Relaxed structures: PdNi3Ge2Si2

Hydrostatic pressure was applied to PdNi3Ge2Si2. The atoms and the lattice relaxed at each pressure.

PdNi3Ge2Si2 (Pm), relaxed in PBE (SIESTA):
{"group": "Pm", "cell": {"a": 5.618, "b": 3.316, "c": 5.94, "beta": 90.06}, "sites": [["Ge", "1a", 0.6821, 0, 0.9122], ["Ge", "1b", 0.801, 0.5, 0.4408], ["Ni", "1a", 0.4908, 0, 0.3143], ["Ni", "1b", 0.0165, 0.5, 0.8057], ["Ni", "1b", 0.4699, 0.5, 0.6872], ["Pd", "1a", 0.0195, 0, 0.1858], ["Si", "1a", 0.1874, 0, 0.5838], ["Si", "1b", 0.3328, 0.5, 0.0703]]}

PdNi3Ge2Si2 (Pm), at 2.5 GPa, relaxed in PBEsol (VASP):
{"group": "Pm", "cell": {"a": 5.362, "b": 3.37, "c": 5.752, "beta": 90.09}, "sites": [["Ge", "1a", 0.6789, 0, 0.9052], ["Ge", "1b", 0.8032, 0.5, 0.4328], ["Ni", "1a", 0.4972, 0, 0.3147], ["Ni", "1b", 0.008, 0.5, 0.807], ["Ni", "1b", 0.4738, 0.5, 0.6878], ["Pd", "1a", 0.0175, 0, 0.1849], ["Si", "1a", 0.1887, 0, 0.5915], ["Si", "1b", 0.3326, 0.5, 0.0762]]}

PdNi3Ge2Si2 (Pm), at 2.5 GPa, relaxed in PBE (SIESTA):
{"group": "Pm", "cell": {"a": 5.603, "b": 3.279, "c": 5.913, "beta": 90.04}, "sites": [["Ge", "1a", 0.6832, 0, 0.9112], ["Ge", "1b", 0.8003, 0.5, 0.4419], ["Ni", "1a", 0.4919, 0, 0.315], ["Ni", "1b", 0.0157, 0.5, 0.8069], ["Ni", "1b", 0.4685, 0.5, 0.6868], ["Pd", "1a", 0.0202, 0, 0.1859], ["Si", "1a", 0.1859, 0, 0.5827], ["Si", "1b", 0.3343, 0.5, 0.0696]]}

PdNi3Ge2Si2 (Pm), at 5 GPa, relaxed in PBEsol (VASP):
{"group": "Pm", "cell": {"a": 5.341, "b": 3.354, "c": 5.719, "beta": 90.1}, "sites": [["Ge", "1a", 0.6784, 0, 0.9048], ["Ge", "1b", 0.8038, 0.5, 0.4327], ["Ni", "1a", 0.4978, 0, 0.3153], ["Ni", "1b", 0.0073, 0.5, 0.8077], ["Ni", "1b", 0.4733, 0.5, 0.6869], ["Pd", "1a", 0.018, 0, 0.1844], ["Si", "1a", 0.1879, 0, 0.5917], ["Si", "1b", 0.3335, 0.5, 0.0764]]}

PdNi3Ge2Si2 (Pm), at 5 GPa, relaxed in PBE (SIESTA):
{"group": "Pm", "cell": {"a": 5.584, "b": 3.256, "c": 5.889, "beta": 90.04}, "sites": [["Ge", "1a", 0.6828, 0, 0.9116], ["Ge", "1b", 0.8007, 0.5, 0.4426], ["Ni", "1a", 0.4924, 0, 0.3152], ["Ni", "1b", 0.0156, 0.5, 0.8076], ["Ni", "1b", 0.4681, 0.5, 0.6864], ["Pd", "1a", 0.0203, 0, 0.1852], ["Si", "1a", 0.1852, 0, 0.5821], ["Si", "1b", 0.3349, 0.5, 0.0693]]}

PdNi3Ge2Si2 (Pm), at 7.5 GPa, relaxed in PBEsol (VASP):
{"group": "Pm", "cell": {"a": 5.432, "b": 3.242, "c": 5.741, "beta": 90.08}, "sites": [["Ge", "1a", 0.6818, 0, 0.9088], ["Ge", "1b", 0.8014, 0.5, 0.4389], ["Ni", "1a", 0.4957, 0, 0.3156], ["Ni", "1b", 0.0107, 0.5, 0.8082], ["Ni", "1b", 0.4706, 0.5, 0.6859], ["Pd", "1a", 0.019, 0, 0.185], ["Si", "1a", 0.1864, 0, 0.5859], ["Si", "1b", 0.3344, 0.5, 0.0716]]}

PdNi3Ge2Si2 (Pm), at 7.5 GPa, relaxed in PBE (SIESTA):
{"group": "Pm", "cell": {"a": 5.579, "b": 3.221, "c": 5.874, "beta": 90.06}, "sites": [["Ge", "1a", 0.6825, 0, 0.9125], ["Ge", "1b", 0.8013, 0.5, 0.4439], ["Ni", "1a", 0.4924, 0, 0.3157], ["Ni", "1b", 0.0156, 0.5, 0.808], ["Ni", "1b", 0.4673, 0.5, 0.6854], ["Pd", "1a", 0.0208, 0, 0.1851], ["Si", "1a", 0.1845, 0, 0.5811], ["Si", "1b", 0.3356, 0.5, 0.0683]]}

PdNi3Ge2Si2 (Pm), at 10 GPa, relaxed in PBEsol (VASP):
{"group": "Pm", "cell": {"a": 5.429, "b": 3.213, "c": 5.725, "beta": 90.07}, "sites": [["Ge", "1a", 0.682, 0, 0.9092], ["Ge", "1b", 0.8014, 0.5, 0.4401], ["Ni", "1a", 0.4958, 0, 0.3159], ["Ni", "1b", 0.0107, 0.5, 0.8087], ["Ni", "1b", 0.4698, 0.5, 0.6853], ["Pd", "1a", 0.0193, 0, 0.1849], ["Si", "1a", 0.1858, 0, 0.585], ["Si", "1b", 0.3351, 0.5, 0.0708]]}

PdNi3Ge2Si2 (Pm), at 10 GPa, relaxed in PBE (SIESTA):
{"group": "Pm", "cell": {"a": 5.56, "b": 3.205, "c": 5.841, "beta": 90.04}, "sites": [["Ge", "1a", 0.6822, 0, 0.9121], ["Ge", "1b", 0.8022, 0.5, 0.4447], ["Ni", "1a", 0.4932, 0, 0.3161], ["Ni", "1b", 0.0149, 0.5, 0.8086], ["Ni", "1b", 0.4665, 0.5, 0.6845], ["Pd", "1a", 0.0209, 0, 0.1848], ["Si", "1a", 0.1839, 0, 0.581], ["Si", "1b", 0.3363, 0.5, 0.0683]]}
